ZrNi2B2 (I4/mmm)

This crystal was modelled from HfNi2B2 (I4/mmm) by replacing Hf by Zr.

How was it computed?
Our DFT code relaxed the cell in r2SCAN, with our DFT code's soft PAW datasets, plane waves to 500 eV, Gaussian smearing of 0.1 eV. A copy was also relaxed with PBEsol (our DFT code).

Computing times, on virtual CPUs of a shared AMD EPYC server
Method | k-points | One run
r2SCAN (our DFT code) | 11×11×11 | 24 s on 1 CPU
PBEsol (our DFT code) | 11×11×11 | 26 s on 1 CPU
rMS-RPBEl (VASP) | 11×11×11 | not given
r2SCAN+rVV10 (our DFT code) | 11×11×11 | 23 s on 1 CPU
HSE06 (our DFT code) | 9×9×9 | 31 s on 4 CPUs
HSE12+SOC (our DFT code) | 9×9×9 | 2 min on 12 CPUs
PBEsol+DMFT (w2dynamics) | 18×18×18 | not given
One run is the wall time to compute the 5-atom cell from scratch, at fixed geometry with those k-points, plus any analysis of its bands, orbitals and charges, which differs between methods. DMFT's k-points and times are for primitive cells, which can have fewer atoms, and one run covers its bands and all the iterations of its loop.

The properties listed below are for a state with no moment on Ni. The plasma energy is the unscreened one, from the bands' slopes on the Fermi surface, which was sampled on a fine grid of its own, and not on the k-mesh. It is not the plasmon's energy, which is shifted by transitions between bands. Among metals that have been measured, Drude fits to optical data mostly come within 10% of such values for simple and noble metals. They are up to about 40% lower for transition metals and their compounds, and lower still for strongly correlated ones. The mean over directions is a root mean square, and can be far from the value in any one direction: here the values in the basal plane and along c differ by a factor of up to 1.6. The resistivity is only the part that phonons cause in a perfect, ordered crystal, by the Boltzmann equation with harmonic phonons and no thermal expansion. In tests, half of 74 compounds measured 1.1 to 2 times r2SCAN's value, or 1.2 to 2.1 times PBEsol's, in part from their defects. A quarter measured more, carbides often several times as much, and a few about a third less than was computed. The mean over directions is the inverse of the mean conductivity, and is near a polycrystal's value.

Where are the atoms?
The crystal is tetragonal (I4/mmm). Its primitive cell in fractional coordinates:
a, b, c = 3.433, 3.433, 4.995 Å; α, β, γ = 110.1°, 69.9°, 90°
B 0.3977 0.6023 0.2045
B 0.6023 0.3977 0.7955
Ni 0.75 0.75 0.5
Ni 0.25 0.25 0.5
Zr 0 0 0

What does the calculation predict?
Property | r2SCAN | PBEsol
Formation energy (eV/atom) | −0.668 | −0.703
Volume per atom (Å³) | 10.29 | 10.14
Resistivity from phonons at 300 K (mean over directions), in μΩ cm | 14.6 | 14.1
Drude plasma energy (mean over directions), in eV | 4.84 | 4.85

It has no band gap in r2SCAN. It has none in HSE06 or HSE12+SOC either. Dynamical mean-field theory (PBEsol+DMFT in w2dynamics; U = 8.5 eV and J = 0.93 eV on Ni d) describes the paramagnet at 600 K. Such results depend on U and J. The paramagnet is a Fermi liquid. It has a mass enhancement of 1.2 and no large unscreened d moment.

What is known of its stability?
At 0 K, r2SCAN finds no imaginary vibration in a supercell of 320 atoms.